Relaxed structures: ZrTi3O8

Biaxial strain was applied to ZrTi3O8 in the (010) plane. Positive strain is tensile. Indices refer to the conventional cell of the ordered crystal (Cm). On the tetragonal axes of the simpler crystal in which Ti and Zr aren't told apart, (010) is of the type {100}. The atoms and the rest of the lattice relaxed, so that the only stress is the imposed one.

ZrTi3O8 (Cm), relaxed in PBEsol (VASP):
{"group": "Cm", "cell": {"a": 10.567, "b": 3.837, "c": 7.649, "beta": 110.89}, "sites": [["O", "2a", 0.028, 0.5, 0.015], ["O", "2a", 0.0509, 0.5, 0.5248], ["O", "2a", 0.1909, 0, 0.0958], ["O", "2a", 0.2085, 0, 0.6044], ["O", "2a", 0.2958, 0.5, 0.8908], ["O", "2a", 0.3029, 0.5, 0.4122], ["O", "2a", 0.4608, 0.5, 0.7282], ["O", "2a", 0.4622, 0.5, 0.2354], ["Ti", "2a", 0.0082, 0, 0.5014], ["Ti", "2a", 0.2514, 0.5, 0.625], ["Ti", "2a", 0.4928, 0.5, 0.9881], ["Zr", "2a", 0.2474, 0.5, 0.1288]]}

ZrTi3O8 (Cm), -3% biaxial strain in the (010) plane, relaxed in PBEsol (VASP):
{"group": "Cm", "cell": {"a": 10.25, "b": 3.932, "c": 7.42, "beta": 110.89}, "sites": [["O", "2a", 0.0231, 0.5, 0.0126], ["O", "2a", 0.0472, 0.5, 0.5209], ["O", "2a", 0.1956, 0, 0.0998], ["O", "2a", 0.2127, 0, 0.6055], ["O", "2a", 0.2925, 0.5, 0.8882], ["O", "2a", 0.3016, 0.5, 0.4112], ["O", "2a", 0.465, 0.5, 0.235], ["O", "2a", 0.4664, 0.5, 0.7303], ["Ti", "2a", 0.0131, 0, 0.5061], ["Ti", "2a", 0.2459, 0.5, 0.6214], ["Ti", "2a", 0.496, 0.5, 0.9938], ["Zr", "2a", 0.241, 0.5, 0.1251]]}

ZrTi3O8 (Cm), -1.5% biaxial strain in the (010) plane, relaxed in PBEsol (VASP):
{"group": "Cm", "cell": {"a": 10.408, "b": 3.886, "c": 7.534, "beta": 110.89}, "sites": [["O", "2a", 0.0258, 0.5, 0.0138], ["O", "2a", 0.0492, 0.5, 0.5228], ["O", "2a", 0.1932, 0, 0.0975], ["O", "2a", 0.2104, 0, 0.6049], ["O", "2a", 0.2941, 0.5, 0.8893], ["O", "2a", 0.302, 0.5, 0.4115], ["O", "2a", 0.4637, 0.5, 0.2349], ["O", "2a", 0.4637, 0.5, 0.7291], ["Ti", "2a", 0.0107, 0, 0.5045], ["Ti", "2a", 0.2485, 0.5, 0.623], ["Ti", "2a", 0.4946, 0.5, 0.9918], ["Zr", "2a", 0.2443, 0.5, 0.1268]]}

ZrTi3O8 (Cm), +1.5% biaxial strain in the (010) plane, relaxed in PBEsol (VASP):
{"group": "Cm", "cell": {"a": 10.725, "b": 3.791, "c": 7.764, "beta": 110.89}, "sites": [["O", "2a", 0.0297, 0.5, 0.0166], ["O", "2a", 0.0523, 0.5, 0.5268], ["O", "2a", 0.1891, 0, 0.0938], ["O", "2a", 0.2073, 0, 0.6041], ["O", "2a", 0.2977, 0.5, 0.8929], ["O", "2a", 0.3041, 0.5, 0.4133], ["O", "2a", 0.4581, 0.5, 0.728], ["O", "2a", 0.4608, 0.5, 0.2373], ["Ti", "2a", 0.0057, 0, 0.4967], ["Ti", "2a", 0.2538, 0.5, 0.6271], ["Ti", "2a", 0.491, 0.5, 0.9825], ["Zr", "2a", 0.2501, 0.5, 0.1311]]}

ZrTi3O8 (Cm), +3% biaxial strain in the (010) plane, relaxed in PBEsol (VASP):
{"group": "Cm", "cell": {"a": 10.884, "b": 3.747, "c": 7.879, "beta": 110.89}, "sites": [["O", "2a", 0.0311, 0.5, 0.0178], ["O", "2a", 0.0534, 0.5, 0.5284], ["O", "2a", 0.1879, 0, 0.0917], ["O", "2a", 0.2067, 0, 0.604], ["O", "2a", 0.2999, 0.5, 0.895], ["O", "2a", 0.3054, 0.5, 0.4143], ["O", "2a", 0.4555, 0.5, 0.7276], ["O", "2a", 0.4594, 0.5, 0.2396], ["Ti", "2a", 0.0031, 0, 0.4927], ["Ti", "2a", 0.2559, 0.5, 0.6287], ["Ti", "2a", 0.4893, 0.5, 0.9771], ["Zr", "2a", 0.2525, 0.5, 0.1331]]}

ZrTi3O8 (Cm), +3% biaxial strain in the (010) plane, other dimensions held, relaxed in PBEsol (VASP):
{"group": "Cm", "cell": {"a": 10.884, "b": 3.837, "c": 7.879, "beta": 110.89}, "sites": [["O", "2a", 0.032, 0.5, 0.0143], ["O", "2a", 0.0543, 0.5, 0.5275], ["O", "2a", 0.1892, 0, 0.0964], ["O", "2a", 0.2058, 0, 0.6047], ["O", "2a", 0.3007, 0.5, 0.8957], ["O", "2a", 0.3043, 0.5, 0.4156], ["O", "2a", 0.457, 0.5, 0.7281], ["O", "2a", 0.4589, 0.5, 0.2415], ["Ti", "2a", 0.0052, 0, 0.4925], ["Ti", "2a", 0.252, 0.5, 0.6267], ["Ti", "2a", 0.4911, 0.5, 0.9747], ["Zr", "2a", 0.2495, 0.5, 0.1323]]}
